Computed properties of In3Ga5N4As4 (P3m1)

The starting structure is that of GaN (P6_3mc), with 3/8 of the Ga replaced by In and 1/2 of the N replaced by As in one ordered arrangement.

The geometry is from PBE (VASP, 520 eV cutoff) under symmetry constraints. Values from the machine-learned potential PET-MAD-S 1.6 follow a separate relaxation.

Computing times, on virtual CPUs of a shared server
Method | k-points | One run
PBE (VASP) | 9×9×1 | 5 min on 2 CPUs
r2SCAN (VASP) | 9×9×1 | 39 min on 2 CPUs
PET-MAD-S 1.6 | n/a | under 1 s on 1 CPU
One run is the wall time to compute the 16-atom cell from scratch, at fixed geometry with those k-points, plus any analysis of its bands, orbitals and charges, which differs between methods.

Trigonal, P3m1 (No. 156), with a = 3.752 Å, c = 25.132 Å
N 1c (2/3, 1/3, 0.2186), 1c (2/3, 1/3, 0.7286), 1b (1/3, 2/3, 0.6153), 1b (1/3, 2/3, 0.8245)
Ga 1c (2/3, 1/3, 0.1402), 1b (1/3, 2/3, 0.2381), 1c (2/3, 1/3, 0.3769), 1b (1/3, 2/3, 0.7468), 1c (2/3, 1/3, 0.8412)
As 1b (1/3, 2/3, 0.0995), 1c (2/3, 1/3, 0.4751), 1b (1/3, 2/3, 0.3382), 1c (2/3, 1/3, 0.9417)
In 1b (1/3, 2/3, 0.5289), 1c (2/3, 1/3, 0.6408), 1b (1/3, 2/3, 0.9954)

Method | Formation energy (eV/atom) | Volume per atom (Å³) | Bulk modulus (GPa)
PBE | 0.069 | 19.15 | n/a
PET-MAD-S 1.6 | −0.060 | 18.34 | 88

It has no band gap in PBE.

At 0 K, PET-MAD-S 1.6 finds no imaginary vibration in a supercell of 64 atoms. In PBE it is unstable against its elements.